Relaxed structures: ScTaO4

In ScTaO4, a fraction x of the Sc atoms was replaced by Y. Every composition used one cell of 12 atoms with 2 of these sites, and the atoms and the lattice relaxed.

YScTa2O8 (P1), relaxed in PBEsol (VASP):
12
Lattice="0.6407 -5.049 -0.233 -0.1318 0.2154 5.1435 -5.3233 -0.2106 0.138" pbc="T T T"
O -2.571 -5.129 0.098
O -4.681 -2.457 0.138
Y -0.958 -3.788 1.123
Ta -3.863 -1.344 1.597
O -2.815 -2.824 2.162
O 0.033 -2.362 2.614
O -2.327 -0.388 2.716
O -4.976 -0.135 2.704
Ta -0.948 -1.137 3.831
Sc -3.709 -3.644 3.938
O 0.037 -4.682 4.702
O -2.108 -2.374 4.668
